Computed properties of NbV2Zn3 (C2/m)

NbV2Zn3 was derived from VAl (Cmmm) by replacing 33.3% of the V by Nb in an ordered pattern, then replacing Al by Zn.

How was it computed?
The DFT code relaxed the cell in r2SCAN, with the DFT code's soft PAW datasets, plane waves to 500 eV, Gaussian smearing of 0.1 eV. A copy was also relaxed with the hybrid HSE06, PBEsol and the machine-learned potential PET-OMAD-S.

Computing times, on virtual CPUs of a shared AMD EPYC server
Method | k-points | One run
r2SCAN | 10×10×8 | 80 s on 1 CPU
PBEsol | 10×10×8 | 55 s on 1 CPU
HSE06 | 8×8×7 | 53 s on 4 CPUs
HISS | 8×8×7 | 75 s on 4 CPUs
PET-OMAD-S | n/a | under 1 s on 1 CPU
One run is the wall time to compute the 6-atom cell from scratch, at fixed geometry with those k-points, plus any analysis of its bands, orbitals and charges, which differs between methods.

HSE06 tends to make a metal's bands too wide and its moments too large, so a GGA is often nearer to measurement. The density of states is a broadened average over interpolated bands, and can be 20% or more from the value at the Fermi level itself.

Where are the atoms?
The crystal is monoclinic (C2/m). Its primitive cell in POSCAR format:
NbV2Zn3
1.0
0 -3.7693 0
-1.8881 1.8847 -3.9808
3.7853 0 -3.9852
Zn Nb V
3 1 2
Direct
0.6635 0.327 0.1749
0 0 0.5
0.3365 0.673 0.8251
0 0 0
0.3249 0.6499 0.3401
0.6751 0.3501 0.6599

What does the calculation predict?
Property | r2SCAN | HSE06 | PBEsol | PET-OMAD-S
Formation energy (eV/atom) | −0.058 | −0.030 | −0.033 | −0.023
Volume per atom (Å³) | 14.19 | 14.30 | 13.90 | 13.87
Bulk modulus (GPa) | n/a | n/a | 159 | 153
Density of states at E_F (states/eV per atom) | 0.63 | 0.46 | 0.83 | n/a
Shear modulus (GPa) | n/a | n/a | 56 | 49
Debye temperature from elasticity (K) | n/a | n/a | 375 | 348
Highest phonon at Γ (cm⁻¹) | 280 | 283 | 269 | 273

It has no band gap in r2SCAN, and the states at the Fermi level are mainly V d. It has none in HSE06 or HISS either.

What is known of its stability?
At 0 K, r2SCAN finds no imaginary vibration at the zone centre.